Relaxed structures from a DFT study of Nb on Hf's site in HfO2 (Pca21)

They can include metastable forms and reference structures, such as a clean host or a free molecule. Learned potentials proposed many of the starting structures, and made any amorphous part.

A periodic cell (Hf31NbO64, net moment 1 μB), relaxed in HSE06:
96
Lattice="10.4923 0 0 5.2462 -10.0601 0 5.2462 0 -10.1175" pbc="T T T"
Nb 10.69 -8.877 -10.095
Hf 15.908 -8.887 -10.112
Hf 13.283 -6.198 -10.115
Hf 18.539 -6.213 -10.109
Hf 10.665 -3.85 -10.11
Hf 15.91 -3.857 -10.109
Hf 8.037 -1.171 -10.106
Hf 13.301 -1.157 -10.11
O 17.149 -5.219 -8.854
O 9.284 -4.843 -8.851
O 14.521 -4.842 -8.852
O 14.522 -9.873 -8.849
O 19.773 -9.841 -8.838
O 11.898 -5.226 -8.848
O 6.643 -0.211 -8.84
O 11.902 -0.188 -8.848
O 11.176 -7.927 -8.348
O 16.44 -7.889 -8.308
O 8.571 -7.189 -8.296
O 13.808 -7.206 -8.312
O 5.948 -2.866 -8.301
O 11.199 -2.862 -8.302
O 8.576 -2.172 -8.308
O 13.824 -2.162 -8.307
Hf 12.947 -8.9 -7.586
Hf 18.194 -8.885 -7.582
Hf 10.318 -6.202 -7.584
Hf 15.564 -6.203 -7.585
Hf 7.696 -3.857 -7.583
Hf 12.945 -3.853 -7.582
Hf 5.076 -1.165 -7.588
Hf 10.325 -1.175 -7.58
O 9.081 -9.873 -6.316
O 14.326 -9.873 -6.321
O 6.456 -5.219 -6.323
O 11.702 -5.214 -6.324
O 9.085 -4.846 -6.326
O 14.327 -4.841 -6.322
O 6.46 -0.187 -6.316
O 11.705 -0.188 -6.317
O 7.165 -7.888 -5.774
O 12.4 -7.88 -5.802
O 9.788 -7.203 -5.784
O 15.029 -7.205 -5.786
O 7.168 -2.863 -5.773
O 12.413 -2.857 -5.777
O 4.543 -2.169 -5.775
O 9.788 -2.169 -5.776
Hf 10.664 -8.887 -5.05
Hf 15.912 -8.885 -5.052
Hf 8.04 -6.202 -5.053
Hf 13.286 -6.202 -5.058
Hf 5.417 -3.855 -5.051
Hf 10.666 -3.853 -5.051
Hf 8.041 -1.175 -5.048
Hf 13.29 -1.174 -5.048
O 9.284 -9.869 -3.787
O 14.531 -9.872 -3.789
O 6.661 -5.213 -3.791
O 11.906 -5.215 -3.793
O 9.283 -4.838 -3.793
O 14.529 -4.843 -3.789
O 6.664 -0.181 -3.788
O 11.908 -0.189 -3.779
O 5.959 -7.881 -3.263
O 11.205 -7.883 -3.252
O 13.824 -7.203 -3.263
O 8.579 -7.196 -3.248
O 5.956 -2.854 -3.247
O 11.201 -2.854 -3.245
O 3.334 -2.17 -3.244
O 8.581 -2.164 -3.241
Hf 7.698 -8.879 -2.524
Hf 12.955 -8.882 -2.516
Hf 5.08 -6.209 -2.519
Hf 10.325 -6.199 -2.525
Hf 7.7 -3.851 -2.521
Hf 12.947 -3.857 -2.524
Hf 5.079 -1.169 -2.521
Hf 10.325 -1.164 -2.511
O 9.079 -9.871 -1.26
O 14.343 -9.858 -1.253
O 6.459 -5.209 -1.262
O 11.707 -5.216 -1.262
O 3.837 -4.851 -1.258
O 9.083 -4.839 -1.262
O 6.464 -0.186 -1.261
O 1.202 -0.145 -1.244
O 7.139 -7.877 -0.729
O 12.398 -7.885 -0.719
O 4.528 -7.237 -0.743
O 9.776 -7.203 -0.722
O 7.168 -2.851 -0.711
O 1.914 -2.849 -0.723
O 4.539 -2.168 -0.717
O 9.79 -2.168 -0.716

A periodic cell (Hf31NbO64, charge -1, net moment 2 μB), relaxed in HSE06:
96
Lattice="10.4923 0 0 5.2462 -10.0601 0 5.2462 0 -10.1175" pbc="T T T"
Nb 10.695 -8.91 -10.079
Hf 18.555 -6.22 -10.114
Hf 15.913 -3.863 -10.104
Hf 10.658 -3.849 -10.11
Hf 8.027 -1.159 -10.116
Hf 13.299 -1.159 -10.11
O 14.503 -9.869 -8.855
O 11.901 -5.217 -8.851
O 11.87 -0.205 -8.857
O 19.712 -9.875 -8.828
O 17.145 -5.228 -8.846
O 9.279 -4.84 -8.846
O 14.522 -4.843 -8.847
O 6.638 -0.244 -8.808
O 11.228 -7.878 -8.286
O 16.441 -7.899 -8.306
O 8.574 -7.195 -8.292
O 13.827 -7.209 -8.317
O 5.938 -2.877 -8.287
O 11.195 -2.866 -8.293
O 8.575 -2.179 -8.299
O 13.821 -2.183 -8.304
Hf 12.928 -8.89 -7.586
Hf 18.192 -8.9 -7.6
Hf 10.322 -6.208 -7.584
Hf 15.569 -6.206 -7.591
Hf 7.693 -3.861 -7.582
Hf 12.944 -3.861 -7.581
Hf 5.068 -1.16 -7.592
Hf 10.311 -1.175 -7.589
O 9.081 -9.871 -6.31
O 14.328 -9.877 -6.327
O 6.455 -5.223 -6.316
O 11.704 -5.219 -6.317
O 9.08 -4.84 -6.314
O 14.329 -4.842 -6.318
O 6.453 -0.188 -6.302
O 11.711 -0.196 -6.33
O 7.171 -7.891 -5.788
O 12.418 -7.893 -5.766
O 9.797 -7.197 -5.773
O 15.031 -7.204 -5.792
O 7.168 -2.861 -5.771
O 12.416 -2.864 -5.766
O 4.541 -2.171 -5.767
O 9.793 -2.168 -5.773
Hf 15.916 -8.887 -5.068
Hf 10.664 -8.884 -5.043
Hf 8.04 -6.209 -5.049
Hf 13.293 -6.205 -5.049
Hf 5.42 -3.859 -5.045
Hf 10.664 -3.853 -5.046
Hf 8.044 -1.173 -5.05
Hf 13.29 -1.173 -5.045
O 9.284 -9.878 -3.789
O 14.533 -9.865 -3.8
O 6.676 -5.202 -3.79
O 11.909 -5.216 -3.79
O 9.29 -4.841 -3.787
O 14.535 -4.848 -3.783
O 6.666 -0.185 -3.782
O 11.895 -0.181 -3.8
O 5.963 -7.865 -3.301
O 8.593 -7.209 -3.262
O 13.82 -7.204 -3.257
O 8.582 -2.17 -3.252
O 11.203 -7.89 -3.24
O 11.198 -2.856 -3.236
O 5.952 -2.85 -3.244
O 3.327 -2.168 -3.236
Hf 7.674 -8.876 -2.511
Hf 12.962 -8.889 -2.513
Hf 5.077 -6.227 -2.492
Hf 10.324 -6.205 -2.521
Hf 12.944 -3.855 -2.515
Hf 7.702 -3.848 -2.518
Hf 5.078 -1.164 -2.518
Hf 10.329 -1.151 -2.503
O 9.098 -9.852 -1.263
O 14.317 -9.904 -1.285
O 6.455 -5.192 -1.262
O 11.71 -5.224 -1.263
O 3.837 -4.816 -1.256
O 9.079 -4.844 -1.262
O 1.276 -0.239 -1.265
O 6.459 -0.187 -1.262
O 7.172 -7.841 -0.786
O 12.405 -7.9 -0.71
O 4.51 -7.174 -0.738
O 9.797 -7.189 -0.713
O 1.926 -2.879 -0.693
O 7.16 -2.849 -0.713
O 4.539 -2.155 -0.71
O 9.789 -2.185 -0.714
Hf 10.656 -8.888 0
Hf 8.029 -6.208 0

A periodic cell (Hf31NbO64, charge -2, net moment 3 μB), relaxed in HSE06:
96
Lattice="10.4923 0 0 5.2462 -10.0601 0 5.2462 0 -10.1175" pbc="T T T"
Hf 15.916 -3.866 -10.11
Nb 10.932 -8.781 -9.899
O 14.511 -9.877 -8.882
O 19.745 -9.876 -8.861
O 17.138 -5.239 -8.856
O 9.261 -4.822 -8.86
O 14.512 -4.833 -8.852
O 11.879 -0.198 -8.875
O 11.878 -5.24 -8.841
O 6.652 -0.319 -8.771
O 16.43 -7.908 -8.297
O 8.552 -7.168 -8.278
O 13.802 -7.191 -8.311
O 5.925 -2.898 -8.281
O 11.199 -2.871 -8.305
O 8.581 -2.186 -8.311
O 13.815 -2.183 -8.293
O 11.128 -7.937 -7.926
Hf 12.918 -8.89 -7.581
Hf 18.214 -8.903 -7.629
Hf 15.564 -6.205 -7.6
Hf 7.683 -3.856 -7.599
Hf 12.941 -3.866 -7.582
Hf 5.063 -1.157 -7.603
Hf 10.309 -1.175 -7.614
Hf 10.293 -6.177 -7.547
O 14.348 -9.884 -6.355
O 11.727 -0.205 -6.363
O 9.093 -9.86 -6.329
O 6.45 -5.228 -6.321
O 11.709 -5.216 -6.302
O 9.071 -4.829 -6.315
O 14.332 -4.838 -6.322
O 6.466 -0.211 -6.288
O 7.186 -7.903 -5.799
O 15.04 -7.196 -5.798
O 7.17 -2.868 -5.775
O 12.416 -2.866 -5.768
O 4.542 -2.17 -5.766
O 9.798 -2.168 -5.793
O 12.473 -7.927 -5.666
O 9.796 -7.149 -5.699
Hf 10.678 -8.865 -5.071
Hf 15.919 -8.896 -5.105
Hf 8.045 -1.169 -5.064
Hf 13.294 -1.17 -5.07
Hf 8.031 -6.212 -5.043
Hf 13.304 -6.201 -5.034
Hf 5.42 -3.858 -5.05
Hf 10.662 -3.842 -5.033
O 9.28 -9.87 -3.818
O 14.529 -9.854 -3.836
O 6.677 -5.194 -3.788
O 11.908 -5.213 -3.785
O 9.285 -4.835 -3.787
O 14.541 -4.848 -3.785
O 6.657 -0.195 -3.784
O 11.881 -0.19 -3.845
O 5.952 -7.871 -3.337
O 8.584 -7.199 -3.261
O 8.582 -2.183 -3.287
O 11.177 -7.899 -3.224
O 13.816 -7.186 -3.227
O 11.189 -2.853 -3.233
O 5.943 -2.845 -3.249
O 3.315 -2.158 -3.248
Hf 7.67 -8.893 -2.563
Hf 12.949 -8.894 -2.527
Hf 5.087 -6.244 -2.48
Hf 10.318 -6.205 -2.527
Hf 7.698 -3.836 -2.524
Hf 12.941 -3.846 -2.514
Hf 5.071 -1.152 -2.534
Hf 10.314 -1.128 -2.499
O 14.213 -9.997 -1.368
O 9.088 -9.83 -1.287
O 6.451 -5.168 -1.26
O 11.713 -5.223 -1.271
O 3.836 -4.806 -1.266
O 9.075 -4.836 -1.267
O 1.281 -0.244 -1.315
O 6.412 -0.174 -1.265
O 7.219 -7.773 -0.909
O 12.42 -7.907 -0.704
O 4.548 -7.156 -0.726
O 9.818 -7.16 -0.694
O 1.926 -2.877 -0.692
O 7.154 -2.837 -0.723
O 9.794 -2.193 -0.712
O 4.528 -2.149 -0.725
Hf 10.648 -8.877 -0.011
Hf 8.023 -6.197 -0.004
Hf 13.328 -6.227 -0.008
Hf 5.399 -3.84 -0.003
Hf 2.769 -1.129 -0.022
Hf 8.053 -1.15 -0.003

A periodic cell (Hf31NbO64, charge -3, net moment 2 μB), relaxed in HSE06:
96
Lattice="10.4923 0 0 5.2462 -10.0601 0 5.2462 0 -10.1175" pbc="T T T"
Hf 18.559 -6.225 -10.112
Hf 15.883 -3.886 -10.11
Hf 10.626 -3.82 -10.11
Hf 13.196 -6.401 -9.985
Nb 11.097 -8.685 -9.89
O 14.542 -9.907 -8.895
O 19.779 -9.863 -8.892
O 11.896 -0.197 -8.889
O 11.857 -5.252 -8.812
O 17.136 -5.232 -8.844
O 9.253 -4.816 -8.846
O 14.503 -4.845 -8.835
O 6.626 -0.325 -8.802
O 16.423 -7.91 -8.301
O 8.54 -7.152 -8.264
O 5.921 -2.902 -8.281
O 11.212 -2.877 -8.296
O 8.582 -2.187 -8.325
O 13.821 -2.18 -8.289
O 13.819 -7.112 -8.112
O 11.044 -8.002 -7.829
Hf 18.234 -8.904 -7.65
Hf 12.908 -8.862 -7.632
Hf 15.593 -6.189 -7.568
Hf 12.957 -3.888 -7.585
Hf 7.685 -3.843 -7.595
Hf 5.069 -1.151 -7.615
Hf 10.318 -1.187 -7.618
Hf 10.295 -6.177 -7.536
O 9.106 -9.864 -6.351
O 14.363 -9.891 -6.387
O 11.756 -0.225 -6.39
O 6.47 -5.219 -6.292
O 11.726 -5.226 -6.288
O 9.082 -4.827 -6.312
O 14.353 -4.816 -6.288
O 6.486 -0.216 -6.307
O 7.206 -7.913 -5.83
O 15.077 -7.18 -5.761
O 7.179 -2.866 -5.776
O 12.426 -2.878 -5.769
O 4.561 -2.173 -5.759
O 9.809 -2.176 -5.795
O 9.806 -7.132 -5.683
O 12.493 -7.926 -5.618
Hf 15.917 -8.914 -5.16
Hf 10.7 -8.855 -5.097
Hf 8.052 -1.163 -5.081
Hf 13.311 -1.185 -5.095
Hf 8.036 -6.217 -5.042
Hf 13.345 -6.208 -5
Hf 5.432 -3.862 -5.011
Hf 10.677 -3.853 -5.025
O 9.285 -9.882 -3.85
O 14.532 -9.866 -3.864
O 11.88 -0.222 -3.871
O 6.719 -5.201 -3.753
O 11.932 -5.217 -3.766
O 9.308 -4.853 -3.781
O 6.657 -0.197 -3.801
O 14.59 -4.878 -3.745
O 5.936 -7.901 -3.443
O 8.599 -7.23 -3.299
O 3.317 -2.175 -3.263
O 8.582 -2.196 -3.294
O 11.165 -7.904 -3.209
O 13.84 -7.194 -3.175
O 11.191 -2.862 -3.232
O 5.953 -2.836 -3.241
Hf 7.65 -8.906 -2.63
Hf 5.067 -1.152 -2.553
Hf 12.935 -8.893 -2.543
Hf 10.282 -6.211 -2.5
Hf 7.712 -3.852 -2.47
Hf 12.952 -3.856 -2.495
Hf 10.3 -1.138 -2.516
Hf 5.171 -6.326 -2.406
O 14.191 -10.013 -1.403
O 9.058 -9.814 -1.32
O 11.689 -5.236 -1.251
O 9.063 -4.872 -1.254
O 1.245 -0.18 -1.324
O 6.396 -0.175 -1.279
O 6.991 -7.591 -1.208
O 6.397 -5.094 -1.237
O 3.809 -4.826 -1.238
O 12.402 -7.905 -0.706
O 9.736 -7.217 -0.661
O 1.905 -2.858 -0.703
O 7.149 -2.811 -0.704
O 9.79 -2.202 -0.727
O 4.511 -2.141 -0.745
O 4.539 -7.169 -0.649
Hf 10.648 -8.901 -0.015
Hf 2.754 -1.094 -0.035
Hf 8.068 -1.141 -0.008

A periodic cell (Hf31NbO64, charge -4, net moment 1 μB), relaxed in HSE06:
96
Lattice="10.4923 0 0 5.2462 -10.0601 0 5.2462 0 -10.1175" pbc="T T T"
Hf 10.639 -3.81 -10.109
Hf 13.05 -6.463 -9.878
Nb 11.009 -8.546 -9.759
O 14.518 -9.894 -8.895
O 19.746 -9.838 -8.894
O 17.145 -5.228 -8.856
O 9.267 -4.829 -8.883
O 11.879 -0.177 -8.892
O 11.905 -5.106 -8.789
O 14.521 -4.836 -8.825
O 6.617 -0.292 -8.818
O 16.401 -7.903 -8.299
O 8.541 -7.159 -8.275
O 5.935 -2.891 -8.269
O 11.223 -2.825 -8.304
O 8.58 -2.183 -8.329
O 13.83 -2.15 -8.293
O 13.779 -7.09 -8.019
Hf 18.224 -8.901 -7.651
Hf 12.917 -8.886 -7.591
O 10.982 -8.209 -7.627
Hf 10.387 -6.271 -7.634
Hf 15.593 -6.172 -7.574
Hf 7.71 -3.857 -7.604
Hf 12.993 -3.846 -7.571
Hf 10.314 -1.172 -7.622
Hf 5.084 -1.129 -7.63
O 9.102 -9.879 -6.354
O 14.383 -9.895 -6.369
O 9.121 -4.835 -6.357
O 11.759 -0.227 -6.39
O 11.763 -5.26 -6.307
O 6.494 -5.228 -6.31
O 14.385 -4.799 -6.291
O 6.524 -0.286 -6.287
O 7.217 -7.918 -5.827
O 15.102 -7.167 -5.752
O 7.21 -2.896 -5.761
O 12.431 -2.882 -5.757
O 4.567 -2.175 -5.768
O 9.818 -2.188 -5.799
O 9.819 -7.127 -5.674
O 12.529 -7.962 -5.587
Hf 15.925 -8.912 -5.152
Hf 10.711 -8.855 -5.136
Hf 8.067 -6.21 -5.071
Hf 10.68 -3.889 -5.056
Hf 8.069 -1.182 -5.058
Hf 13.319 -1.182 -5.09
Hf 13.346 -6.203 -5.032
Hf 5.452 -3.859 -5.024
O 9.301 -9.879 -3.858
O 14.553 -9.878 -3.855
O 11.894 -0.214 -3.874
O 6.72 -5.201 -3.77
O 11.933 -5.211 -3.784
O 9.308 -4.867 -3.81
O 14.585 -4.869 -3.764
O 6.674 -0.189 -3.789
O 5.935 -7.899 -3.439
O 8.573 -7.215 -3.283
O 3.319 -2.17 -3.261
O 8.585 -2.211 -3.277
O 11.151 -7.9 -3.211
O 13.822 -7.182 -3.229
O 11.187 -2.866 -3.239
O 5.951 -2.83 -3.249
Hf 7.637 -8.901 -2.611
Hf 5.075 -1.144 -2.555
Hf 12.932 -8.864 -2.539
Hf 10.257 -6.216 -2.481
Hf 7.715 -3.866 -2.471
Hf 12.945 -3.857 -2.513
Hf 10.312 -1.144 -2.494
Hf 5.146 -6.314 -2.447
O 14.168 -10.024 -1.414
O 9.048 -9.814 -1.316
O 11.711 -5.252 -1.257
O 3.822 -4.823 -1.26
O 9.129 -4.78 -1.29
O 1.26 -0.206 -1.331
O 6.377 -0.158 -1.274
O 6.944 -7.658 -1.157
O 6.393 -5.122 -1.232
O 4.43 -7.269 -0.813
O 12.355 -7.885 -0.71
O 9.669 -7.203 -0.654
O 1.91 -2.868 -0.71
O 7.15 -2.801 -0.725
O 9.807 -2.169 -0.684
O 4.51 -2.135 -0.745
Hf 10.619 -8.873 -0.023
Hf 13.332 -6.218 -0.015
Hf 10.632 -3.894 0.001
Hf 2.733 -1.099 -0.045
Hf 8.057 -1.127 -0.011

A periodic cell (Hf31NbO64, charge -5), relaxed in HSE06:
96
Lattice="10.4923 0 0 5.2462 -10.0601 0 5.2462 0 -10.1175" pbc="T T T"
Hf 15.866 -8.873 -10.115
Hf 15.878 -3.911 -10.115
Hf 10.624 -3.826 -10.108
Hf 13.267 -1.139 -10.113
Hf 18.945 -6.469 -9.949
Hf 13.066 -6.444 -9.893
Nb 10.901 -8.409 -9.764
O 14.488 -9.879 -8.886
O 19.668 -9.792 -8.867
O 17.161 -5.245 -8.91
O 11.836 -0.203 -8.87
O 11.924 -5.072 -8.834
O 9.273 -4.792 -8.819
O 14.528 -4.823 -8.82
O 6.57 -0.246 -8.827
O 16.374 -7.938 -8.255
O 5.936 -2.871 -8.267
O 11.215 -2.814 -8.3
O 8.559 -2.167 -8.321
O 13.835 -2.134 -8.296
O 13.787 -7.072 -8.028
O 8.404 -7.06 -7.91
O 10.961 -8.198 -7.658
Hf 12.901 -8.858 -7.606
Hf 18.18 -8.925 -7.583
Hf 10.358 -6.26 -7.595
Hf 15.623 -6.161 -7.604
Hf 7.694 -3.879 -7.635
Hf 12.99 -3.833 -7.586
Hf 10.285 -1.173 -7.615
Hf 5.071 -1.091 -7.631
O 14.356 -9.878 -6.36
O 11.74 -0.228 -6.371
O 9.099 -9.873 -6.316
O 6.503 -5.217 -6.333
O 11.779 -5.228 -6.343
O 9.132 -4.804 -6.323
O 14.404 -4.775 -6.311
O 6.508 -0.265 -6.277
O 15.118 -7.144 -5.765
O 7.206 -2.879 -5.769
O 12.432 -2.866 -5.77
O 4.563 -2.159 -5.771
O 9.819 -2.165 -5.783
O 7.213 -7.961 -5.738
O 12.514 -7.935 -5.628
O 9.873 -7.108 -5.601
Hf 10.73 -8.857 -5.081
Hf 15.905 -8.902 -5.135
Hf 8.082 -6.225 -5.098
Hf 13.341 -6.179 -5.086
Hf 10.686 -3.877 -5.051
Hf 5.46 -3.832 -5.054
Hf 13.314 -1.19 -5.05
Hf 8.061 -1.171 -5.041
O 11.893 -0.209 -3.857
O 9.319 -9.887 -3.829
O 14.566 -9.872 -3.829
O 6.716 -5.202 -3.81
O 11.946 -5.199 -3.832
O 9.299 -4.845 -3.787
O 14.578 -4.828 -3.775
O 6.709 -0.146 -3.76
O 5.934 -7.886 -3.446
O 8.564 -7.218 -3.299
O 13.804 -7.161 -3.324
O 5.952 -2.811 -3.273
O 11.201 -2.85 -3.257
O 8.583 -2.216 -3.282
O 3.313 -2.175 -3.238
O 11.175 -7.893 -3.147
Hf 7.623 -8.883 -2.6
Hf 5.131 -6.261 -2.555
Hf 12.987 -8.803 -2.474
Hf 10.233 -6.208 -2.474
Hf 7.704 -3.874 -2.481
Hf 12.927 -3.896 -2.468
Hf 10.312 -1.156 -2.481
Hf 5.072 -1.146 -2.528
O 11.56 -5.113 -1.371
O 8.889 -0.031 -1.409
O 9.034 -9.816 -1.3
O 6.327 -5.095 -1.297
O 1.238 -0.192 -1.319
O 6.364 -0.144 -1.251
O 6.983 -7.636 -1.163
O 3.797 -4.941 -1.213
O 8.993 -4.863 -1.248
O 14.937 -7.512 -1.107
O 1.912 -2.846 -0.699
O 7.119 -2.796 -0.734
O 4.492 -2.151 -0.743
O 9.781 -2.205 -0.695
O 12.417 -7.899 -0.603
O 9.7 -7.21 -0.638
Hf 2.699 -1.076 -0.036

A periodic cell (Hf31NbO64, charge -3), relaxed in HSE06:
96
Lattice="10.4923 0 0 5.2462 -10.0601 0 5.2462 0 -10.1175" pbc="T T T"
Hf 15.874 -3.895 -10.116
Hf 10.649 -3.822 -10.108
Hf 13.083 -6.415 -9.911
Nb 10.76 -8.378 -9.608
O 14.497 -9.851 -8.9
O 19.757 -9.85 -8.882
O 9.265 -4.829 -8.874
O 6.61 -0.154 -8.885
O 11.882 -0.177 -8.897
O 17.162 -5.235 -8.839
O 11.922 -5.095 -8.785
O 14.533 -4.844 -8.818
O 8.668 -7.267 -8.408
O 16.435 -7.886 -8.304
O 5.943 -2.865 -8.289
O 11.203 -2.819 -8.3
O 8.555 -2.149 -8.307
O 13.834 -2.14 -8.307
O 13.784 -7.116 -8.066
Hf 12.89 -8.879 -7.566
Hf 18.207 -8.911 -7.644
Hf 10.399 -6.231 -7.598
Hf 15.595 -6.175 -7.564
Hf 7.711 -3.848 -7.596
Hf 12.994 -3.816 -7.562
Hf 10.3 -1.151 -7.625
Hf 5.1 -1.124 -7.636
O 10.94 -8.223 -7.491
O 9.09 -9.878 -6.352
O 14.377 -9.872 -6.363
O 11.74 -0.204 -6.389
O 6.483 -5.21 -6.307
O 11.762 -5.245 -6.297
O 9.103 -4.838 -6.349
O 14.371 -4.799 -6.298
O 6.533 -0.299 -6.309
O 7.206 -7.887 -5.844
O 7.198 -2.892 -5.755
O 12.416 -2.87 -5.754
O 4.554 -2.163 -5.787
O 9.808 -2.175 -5.799
O 15.091 -7.147 -5.734
O 12.533 -7.97 -5.566
O 9.8 -7.094 -5.61
Hf 15.917 -8.893 -5.127
Hf 10.689 -8.85 -5.146
Hf 8.063 -1.175 -5.062
Hf 13.305 -1.164 -5.084
Hf 8.042 -6.201 -5.037
Hf 13.317 -6.19 -5.031
Hf 10.665 -3.876 -5.047
Hf 5.435 -3.833 -5.038
O 9.28 -9.868 -3.853
O 14.531 -9.859 -3.85
O 11.878 -0.174 -3.89
O 6.671 -5.193 -3.764
O 11.905 -5.208 -3.779
O 9.279 -4.849 -3.792
O 14.541 -4.837 -3.784
O 6.65 -0.19 -3.806
O 5.937 -7.879 -3.367
O 3.314 -2.161 -3.264
O 8.57 -2.202 -3.274
O 11.135 -7.907 -3.201
O 8.52 -7.191 -3.206
O 13.804 -7.16 -3.212
O 11.18 -2.86 -3.241
O 5.937 -2.841 -3.238
Hf 7.622 -8.926 -2.56
Hf 12.928 -8.874 -2.556
Hf 5.07 -1.136 -2.558
Hf 5.096 -6.23 -2.519
Hf 10.246 -6.225 -2.481
Hf 7.714 -3.864 -2.477
Hf 12.925 -3.84 -2.517
Hf 10.306 -1.138 -2.5
O 14.204 -9.992 -1.394
O 1.36 -0.378 -1.409
O 9.087 -9.82 -1.301
O 11.691 -5.253 -1.257
O 3.827 -4.812 -1.277
O 9.091 -4.814 -1.261
O 6.412 -0.172 -1.284
O 6.416 -5.198 -1.218
O 6.966 -7.881 -0.905
O 4.48 -7.199 -0.814
O 12.375 -7.879 -0.724
O 1.926 -2.923 -0.671
O 7.147 -2.825 -0.721
O 9.794 -2.185 -0.707
O 4.517 -2.141 -0.734
O 9.673 -7.204 -0.629
Hf 10.642 -8.88 -0.029
Hf 13.307 -6.187 -0.037
Hf 2.743 -1.132 -0.05
Hf 8.058 -1.136 -0.03

A periodic cell (Hf31NbO64, charge -2, net moment 1 μB), relaxed in HSE06:
96
Lattice="10.4923 0 0 5.2462 -10.0601 0 5.2462 0 -10.1175" pbc="T T T"
Hf 18.566 -6.229 -10.105
Hf 15.923 -3.856 -10.093
Hf 10.64 -3.82 -10.108
Hf 8.008 -1.085 -10.107
Hf 13.309 -1.14 -10.116
Nb 10.841 -8.905 -9.999
O 14.525 -9.903 -8.863
O 11.891 -5.232 -8.85
O 11.875 -0.208 -8.864
O 19.719 -9.866 -8.836
O 17.142 -5.25 -8.847
O 9.273 -4.835 -8.843
O 14.511 -4.838 -8.847
O 6.569 -0.425 -8.737
O 16.436 -7.91 -8.3
O 8.561 -7.183 -8.277
O 13.833 -7.204 -8.339
O 11.196 -2.879 -8.288
O 8.581 -2.198 -8.293
O 13.807 -2.19 -8.309
O 11.183 -7.891 -8.205
O 5.899 -2.943 -8.244
Hf 12.896 -8.923 -7.672
Hf 18.201 -8.906 -7.611
Hf 10.313 -6.191 -7.571
Hf 15.559 -6.211 -7.597
Hf 7.681 -3.86 -7.582
Hf 12.944 -3.874 -7.581
Hf 5.039 -1.183 -7.572
Hf 10.311 -1.187 -7.591
O 14.333 -9.887 -6.354
O 9.082 -9.874 -6.311
O 6.452 -5.237 -6.307
O 11.703 -5.215 -6.309
O 9.077 -4.834 -6.309
O 14.325 -4.848 -6.31
O 6.451 -0.192 -6.284
O 11.723 -0.208 -6.345
O 7.179 -7.9 -5.798
O 12.423 -7.884 -5.759
O 9.796 -7.189 -5.767
O 15.032 -7.205 -5.8
O 7.17 -2.866 -5.762
O 12.417 -2.863 -5.769
O 9.797 -2.168 -5.765
O 4.534 -2.188 -5.741
Hf 10.686 -8.87 -5.051
Hf 15.909 -8.898 -5.108
Hf 8.039 -6.211 -5.055
Hf 8.038 -1.159 -5.068
Hf 13.303 -6.221 -5.033
Hf 5.423 -3.876 -5.03
Hf 10.67 -3.849 -5.037
Hf 13.293 -1.176 -5.046
O 9.289 -9.88 -3.803
O 14.532 -9.86 -3.821
O 6.7 -5.2 -3.777
O 11.922 -5.21 -3.781
O 14.563 -4.865 -3.76
O 9.3 -4.836 -3.783
O 6.671 -0.182 -3.776
O 11.886 -0.188 -3.818
O 5.953 -7.869 -3.362
O 8.616 -7.213 -3.295
O 8.584 -2.163 -3.259
O 11.211 -7.882 -3.237
O 13.83 -7.203 -3.228
O 11.199 -2.854 -3.23
O 5.952 -2.838 -3.244
O 3.322 -2.165 -3.232
Hf 7.672 -8.864 -2.555
Hf 12.968 -8.896 -2.512
Hf 10.328 -6.199 -2.522
Hf 7.698 -3.83 -2.511
Hf 12.95 -3.848 -2.491
Hf 5.072 -1.154 -2.519
Hf 10.324 -1.142 -2.509
Hf 5.114 -6.264 -2.448
O 14.316 -9.922 -1.309
O 9.103 -9.801 -1.279
O 11.708 -5.22 -1.259
O 6.434 -5.127 -1.257
O 9.07 -4.842 -1.262
O 1.292 -0.227 -1.288
O 6.454 -0.177 -1.262
O 3.83 -4.826 -1.243
O 7.119 -7.693 -0.977
O 12.411 -7.903 -0.704
O 4.54 -7.189 -0.693
O 9.802 -7.178 -0.713
O 1.919 -2.863 -0.681
O 7.154 -2.821 -0.71
O 9.791 -2.187 -0.717
O 4.523 -2.135 -0.72
Hf 10.652 -8.883 -0.003
Hf 8.028 -6.205 -0.005
